Crystal record: SrCa3Mn2O8 (P4mm)

The starting structure is Materials Project mp-1218408.

VASP relaxed the atoms and the lattice in PBE+U, with PBE PAW potentials (O, Ca_pv, Mn_pv, Sr_sv), a 520 eV cutoff, Gaussian smearing of 0.05 eV, U = 3.9 eV on Mn d and 4×4×2 k-points along the computed cell's own vectors. r2SCAN was run once at that geometry, with no U, from the same starting spins. The spins are collinear and spin–orbit coupling is left out, so no moment has an orbital part. An atom's moment is the part within a sphere round it, so the atoms' moments needn't add up to the cell's. In a test, such moments on V to Ni lay typically 0.2 to 0.4 μB from measured ordered moments. In a test, a search of spin orders like the one below ended with antiparallel spins for three in four known antiferromagnets, and with parallel ones for seven in eight ferromagnets.

Computing times, on virtual CPUs of a shared Intel Xeon server
Method | k-points | Work | Runs | Total CPU time
PBE+U (VASP) | 4×4×2 | 1 cell of 28 atoms, relaxed | 8 | 4.5 h
r2SCAN (VASP) | 4×4×2 | 1 cell of 28 atoms, fixed geometry | 1 | 1.8 h
A total includes any relaxation, mostly from another method's geometry, and further runs for band edges, spin states, other properties or references, whose cells and meshes can differ.

The PBE+U formation energy is against the pure elements, each relaxed by the same method but with no U on Mn. It includes the fitted corrections of Wang et al. (2021) that the Materials Project uses: −0.687 eV for each O and −1.668 eV for each Mn. In a test on known compounds, such values lay typically 0.05 eV per atom from measured enthalpies, and over 0.18 in one case of ten. It doesn't show whether the crystal is stable against other compounds.

Net spin moment of the 28-atom cell: PBE+U gives 0.00 μB, r2SCAN gives 0.00 μB
Formation energy: PBE+U gives −2.734 eV/atom
Volume: PBE+U gives 12.25 Å³ per atom

In PBE+U the state given has antiparallel spins that cancel, and a gap at the computed k-points. Its spins started with sizes of 5 μB on Mn. The cell was doubled to hold this order. The crystal was first relaxed from a start with parallel spins, and two other patterns of signs were then tried at that geometry. The lower lay 45 meV per atom of Mn below the first state, so it was relaxed in its turn and is the one given. The first had parallel spins, with a net moment of 12.24 μB for this cell. An order that wasn't tried may lie lower. The relaxation kept the symmetry of the atoms and their starting spins. Any distortions of under 0.02 Å were then averaged out.

The crystal is tetragonal (P4mm). Its 28-atom cell in JSON:
{"lattice_angstrom": [[-3.7655, -3.7655, 0.0], [-3.7655, 3.7655, 0.0], [0.0, 0.0, -12.0931]], "species": ["O", "O", "O", "O", "O", "O", "O", "O", "O", "O", "O", "O", "O", "O", "O", "O", "Ca", "Ca", "Ca", "Ca", "Ca", "Ca", "Mn", "Mn", "Mn", "Mn", "Sr", "Sr"], "fractional": [[0.5, 0.0, 0.3449], [0.0, 0.0, 0.834], [0.0, 0.0, 0.161], [0.5, 0.0, 0.6649], [0.75, 0.75, 0.5037], [0.75, 0.25, 0.5037], [0.75, 0.25, 0.992], [0.75, 0.75, 0.992], [0.0, 0.5, 0.3449], [0.5, 0.5, 0.834], [0.5, 0.5, 0.161], [0.0, 0.5, 0.6649], [0.25, 0.25, 0.5037], [0.25, 0.75, 0.5037], [0.25, 0.75, 0.992], [0.25, 0.25, 0.992], [0.0, 0.0, 0.6466], [0.0, 0.0, 0.36], [0.5, 0.0, 0.8526], [0.5, 0.5, 0.6466], [0.5, 0.5, 0.36], [0.0, 0.5, 0.8526], [0.0, 0.0, 0.9942], [0.5, 0.0, 0.5046], [0.5, 0.5, 0.9942], [0.0, 0.5, 0.5046], [0.5, 0.0, 0.146], [0.0, 0.5, 0.146]]}

Spin moments in μB, in the same order of atoms:
PBE+U: −0.04 −0.04 −0.03 −0.03 0.00 0.00 0.00 0.00 0.04 0.04 0.03 0.03 0.00 0.00 0.00 0.00 −0.01 0.00 −0.01 0.01 0.00 0.01 2.96 2.95 −2.96 −2.95 0.00 0.00
r2SCAN: −0.01 −0.02 0.00 0.00 0.00 0.00 0.00 0.00 0.01 0.02 0.00 0.00 0.00 0.00 0.00 0.00 −0.01 0.00 0.00 0.01 0.00 0.00 2.74 2.74 −2.74 −2.74 0.00 0.00